Relaxed structures: MnFe4Pt3Pd4

Shear strain was applied to MnFe4Pt3Pd4 between [100] and [010]. The strain is the decrease of the right angle between them, in hundredths of a radian. Indices refer to the conventional cell of the ordered crystal (Pmmm). On the tetragonal axes of the simpler crystal in which Fe and Pd aren't told apart, [010] is of the type <100> and [100] is of the type <100>. Only the atoms relaxed in the strained cells.

MnFe4Pt3Pd4 (Pmmm), spin-polarized, not the ground state, relaxed in PBEsol:
{"group": "Pmmm", "cell": {"a": 3.734, "b": 3.86, "c": 11.434}, "sites": [["Fe", "1d", 0.5, 0, 0.5], ["Fe", "1g", 0, 0.5, 0.5], ["Fe", "2s", 0.5, 0, 0.1718], ["Mn", "1f", 0.5, 0.5, 0], ["Pd", "2r", 0, 0.5, 0.1665], ["Pd", "2t", 0.5, 0.5, 0.3403], ["Pt", "1a", 0, 0, 0], ["Pt", "2q", 0, 0, 0.3399]]}

MnFe4Pt3Pd4 (Pmmm), +1.5% shear strain between [100] and [010], spin-polarized, not the ground state, relaxed in PBEsol:
{"group": "P2/m", "cell": {"a": 3.734, "b": 11.434, "c": 3.86, "beta": 90.86}, "sites": [["Fe", "1e", 0.5, 0.5, 0], ["Fe", "1f", 0, 0.5, 0.5], ["Fe", "2j", 0.5, 0.1717, 0], ["Mn", "1g", 0.5, 0, 0.5], ["Pd", "2k", 0, 0.1665, 0.5], ["Pd", "2l", 0.5, 0.3404, 0.5], ["Pt", "1a", 0, 0, 0], ["Pt", "2i", 0, 0.34, 0]]}

MnFe4Pt3Pd4 (Pmmm), +3% shear strain between [100] and [010], spin-polarized, not the ground state, relaxed in PBEsol:
{"group": "P2/m", "cell": {"a": 3.734, "b": 11.434, "c": 3.86, "beta": 91.72}, "sites": [["Fe", "1e", 0.5, 0.5, 0], ["Fe", "1f", 0, 0.5, 0.5], ["Fe", "2j", 0.5, 0.1717, 0], ["Mn", "1g", 0.5, 0, 0.5], ["Pd", "2k", 0, 0.1665, 0.5], ["Pd", "2l", 0.5, 0.3404, 0.5], ["Pt", "1a", 0, 0, 0], ["Pt", "2i", 0, 0.34, 0]]}

MnFe4Pt3Pd4 (Pmmm), +4.5% shear strain between [100] and [010], spin-polarized, not the ground state, relaxed in PBEsol:
{"group": "P2/m", "cell": {"a": 3.735, "b": 11.434, "c": 3.861, "beta": 92.58}, "sites": [["Fe", "1e", 0.5, 0.5, 0], ["Fe", "1f", 0, 0.5, 0.5], ["Fe", "2j", 0.5, 0.1718, 0], ["Mn", "1g", 0.5, 0, 0.5], ["Pd", "2k", 0, 0.1664, 0.5], ["Pd", "2l", 0.5, 0.3403, 0.5], ["Pt", "1a", 0, 0, 0], ["Pt", "2i", 0, 0.34, 0]]}
